Orthorhombic Fe5MnNi6 from first principles

This crystal was built from Fe5PtNi6 (Immm) by replacing Pt by Mn.

Method
Structure relaxed by PBEsol in the program VASP. Also run on that structure: TM (VASP) and r2SCAN (GPAW). Relaxed separately: the machine-learned potential SevenNet-l3i5.

Computing times, on virtual CPUs of a shared Intel Xeon server
Method | k-points | One run
PBEsol (VASP) | 10×10×10 | not given
TM (VASP) | 10×10×10 | not given
r2SCAN (GPAW) | 10×10×10 | 90 min on 8 CPUs
SevenNet-l3i5 | n/a | under 1 s on 1 CPU
PBEsol+DMFT (w2dynamics) | 10×10×10 | not given
One run is the wall time to compute the 12-atom cell from scratch, at fixed geometry with those k-points, plus any analysis of its bands, orbitals and charges, which differs between methods. DMFT's k-points and times are for primitive cells, which can have fewer atoms, and one run covers its bands and all the iterations of its loop.

The formation energy's elemental references include antiferromagnetic fcc Mn. TM is Tao and Mo's meta-GGA, which comes from an expansion of the density matrix. The density of states is a broadened average over interpolated bands, and can be 20% or more from the value at the Fermi level itself. The spins were started parallel, and another order may lie lower.

Structure
The crystal is orthorhombic (Immm). Its primitive cell in fractional coordinates:
a, b, c = 3.492, 6.563, 6.563 Å; α, β, γ = 73.89°, 74.57°, 105.43°
Fe 0 0 0
Fe 0 0.3315 0.3315
Fe 0 0.6685 0.6685
Fe 0.5 0.1683 0.1683
Fe 0.5 0.8317 0.8317
Ni 0.2512 0.7512 0.2488
Ni 0.7488 0.2488 0.7512
Ni 0.2494 0.4165 0.9177
Ni 0.7506 0.5835 0.0823
Ni 0.7506 0.9177 0.4165
Ni 0.2494 0.0823 0.5835
Mn 0.5 0.5 0.5

Properties
Property | Method and value
Formation energy (eV/atom) | PBEsol gives −0.028, SevenNet-l3i5 gives −0.092
Spin moment per atom (μB) | PBEsol gives 1.55, TM gives 1.62, r2SCAN gives 1.78
Volume per atom (Å³) | PBEsol gives 10.80, SevenNet-l3i5 gives 11.24
Bulk modulus (GPa) | SevenNet-l3i5 gives 211
Density of states within 0.4 eV of E_F (states/eV per atom) | PBEsol gives 1.01, TM gives 0.83, r2SCAN gives 0.62

It has no band gap in PBEsol, and the states at the Fermi level are mainly Fe d and Ni d. Dynamical mean-field theory (PBEsol+DMFT in w2dynamics; U = 6.6 eV and J = 0.82 eV on Fe d; U = 6 eV and J = 0.76 eV on Mn d; U = 8.5 eV and J = 0.93 eV on Ni d) describes the paramagnet at 600 K. Such results depend on U and J. The paramagnet is a bad metal, in which d electrons of Fe and Mn scatter too strongly to form quasiparticles, so it has no mass enhancement. It has unscreened d moments of up to 3.0 μB.

Stability
At 0 K, SevenNet-l3i5 finds no imaginary vibration in a supercell of 24 atoms.